Relaxed structures: MnCo2Sn

The amount of Li in MnCo2Sn was varied, by putting it in place of one Co atom in cells of 32, 16 and 8 atoms. In each cell the atoms and the lattice relaxed.

Li substituting for Co in MnCo2Sn (Fm-3m), 6.25% Li, spin-polarized, relaxed in PBEsol:
{"group": "F-43m", "cell": {"a": 11.809}, "sites": [["Co", "4b", 0, 0, 0.5], ["Co", "4c", 0.25, 0.25, 0.25], ["Co", "4d", 0.25, 0.25, 0.75], ["Co", "24f", 0, 0, 0.2508], ["Co", "24g", 0.0002, 0.25, 0.75], ["Li", "4a", 0, 0, 0], ["Mn", "16e", 0.125, 0.125, 0.625], ["Mn", "16e", 0.126, 0.126, 0.126], ["Sn", "16e", 0.1245, 0.1245, 0.8755], ["Sn", "16e", 0.1246, 0.1246, 0.3754]]}

Li substituting for Co in MnCo2Sn (Fm-3m), 6.25% Li, spin-polarized, relaxed in r2SCAN:
{"group": "F-43m", "cell": {"a": 11.957}, "sites": [["Co", "4b", 0, 0, 0.5], ["Co", "4c", 0.25, 0.25, 0.25], ["Co", "4d", 0.25, 0.25, 0.75], ["Co", "24f", 0, 0, 0.2494], ["Co", "24g", 0.0002, 0.25, 0.25], ["Li", "4a", 0, 0, 0], ["Mn", "16e", 0.125, 0.125, 0.625], ["Mn", "16e", 0.1287, 0.1287, 0.1287], ["Sn", "16e", 0.1243, 0.1243, 0.3757], ["Sn", "16e", 0.1262, 0.1262, 0.8738]]}

Li substituting for Co in MnCo2Sn (Fm-3m), 12.5% Li, spin-polarized, relaxed in PBEsol:
{"group": "P-43m", "cell": {"a": 5.918}, "sites": [["Co", "1a", 0, 0, 0], ["Co", "3c", 0, 0.5, 0.5], ["Co", "3d", 0, 0, 0.5], ["Li", "1b", 0.5, 0.5, 0.5], ["Mn", "4e", 0.2466, 0.2466, 0.2466], ["Sn", "4e", 0.2511, 0.2511, 0.7489]]}

Li substituting for Co in MnCo2Sn (Fm-3m), 12.5% Li, spin-polarized, relaxed in r2SCAN:
{"group": "P-43m", "cell": {"a": 5.989}, "sites": [["Co", "1a", 0, 0, 0], ["Co", "3c", 0, 0.5, 0.5], ["Co", "3d", 0, 0, 0.5], ["Li", "1b", 0.5, 0.5, 0.5], ["Mn", "4e", 0.2446, 0.2446, 0.2446], ["Sn", "4e", 0.2498, 0.2498, 0.7502]]}

Li substituting for Co in MnCo2Sn (Fm-3m), 25% Li, spin-polarized, relaxed in PBEsol:
8
Lattice="0 -2.9578 -2.9578 0 -2.9578 2.9578 -5.9638 0 0" pbc="T T T"
Li -4.473 -1.479 -1.479
Co -1.491 -1.479 -1.479
Sn -5.947 -2.958 0
Mn -2.932 -2.958 0
Sn -2.999 0 0
Mn -0.05 0 0
Co -4.473 -1.479 1.479
Co -1.491 -1.479 1.479

Li substituting for Co in MnCo2Sn (Fm-3m), 25% Li, spin-polarized, relaxed in HISS (doubtful):
8
Lattice="0 -3.132 -3.132 0 -3.132 3.132 -6.3929 0 0" pbc="T T T"
Li -4.795 -1.566 -1.566
Co -1.598 -1.566 -1.566
Mn -3.063 -3.132 0
Sn -0.044 -3.132 0
Sn -3.152 0 0
Mn -0.134 0 0
Co -4.795 -1.566 1.566
Co -1.598 -1.566 1.566

Li substituting for Co in MnCo2Sn (Fm-3m), 25% Li, spin-polarized, relaxed in HSE06 (doubtful):
8
Lattice="0 -3.0827 -3.0827 0 -3.0827 3.0827 -6.3552 0 0" pbc="T T T"
Li -4.766 -1.541 -1.541
Co -1.589 -1.541 -1.541
Mn -3.02 -3.083 0
Sn -0.051 -3.083 0
Sn -3.127 0 0
Mn -0.157 0 0
Co -4.766 -1.541 1.541
Co -1.589 -1.541 1.541
